Computed properties of InAlS3 (Pm-3m)

The starting structure is that of LaAlO3 (Pm-3m), with O replaced by S and La replaced by In.

VASP relaxed the cell in r2SCAN, with PBE PAW potentials (Al, S, In_d), a 520 eV cutoff, Gaussian smearing of 0.1 eV. That geometry also served for the hybrid HSE06 (VASP). A copy was also relaxed with PBEsol (VASP).

Computing times, on virtual CPUs of a shared AMD EPYC server
Method | k-points | One run
r2SCAN (VASP) | 8×8×8 | not given
r2SCAN (GPAW) | 8×8×8 | 82 s on 6 CPUs
PBEsol (VASP) | 8×8×8 | not given
MS-PBEl (VASP) | 8×8×8 | not given
LAK (VASP) | 8×8×8 | not given
HSE06 (VASP) | 8×8×8 | not given
One run is the wall time to compute the 5-atom cell from scratch, at fixed geometry with those k-points, plus any analysis of its bands, orbitals and charges, which differs between methods. HSE06 (VASP) takes its exact exchange from every second k-point along each axis.

A machine-learned potential finds that this structure, once disturbed, distorts and gains at least 531 meV per atom. The formation energy's elemental references include the S8 molecule. HSE06 tends to make a metal's bands too wide and its moments too large, so a GGA is often nearer to measurement. The density of states is a broadened average over interpolated bands, and can be 20% or more from the value at the Fermi level itself.

The crystal is cubic (Pm-3m). Its primitive cell in JSON:
{"lattice_angstrom": [[4.6498, 0.0, 0.0], [0.0, 4.6498, 0.0], [0.0, 0.0, 4.6498]], "species": ["Al", "S", "S", "S", "In"], "fractional": [[0.0, 0.0, 0.0], [0.0, 0.5, 0.0], [0.0, 0.0, 0.5], [0.5, 0.0, 0.0], [0.5, 0.5, 0.5]]}

Formation energy (eV/atom): r2SCAN gives −0.300, PBEsol gives −0.252
Volume per atom (Å³): r2SCAN gives 20.11, PBEsol gives 19.70
Density of states at E_F (states/eV per atom): r2SCAN gives 0.90, HSE06 gives 0.53, PBEsol gives 0.94
Highest phonon at Γ (cm⁻¹): PBEsol gives 437

It has no band gap in r2SCAN, and the states at the Fermi level are mainly S p. It has none in HSE06 either. With 11×11×11 k-points in place of 8×8×8, r2SCAN gives a density of states at E_F of 0.79 states/eV per atom. MS-PBEl in the program VASP disagrees on the formation energy, giving −0.107 eV/atom. RPA@r2SCAN in the program VASP has no result, as it didn't converge within the allowed steps.

At 0 K, PBEsol finds it unstable, with imaginary vibration at the zone centre (down to 110i cm⁻¹).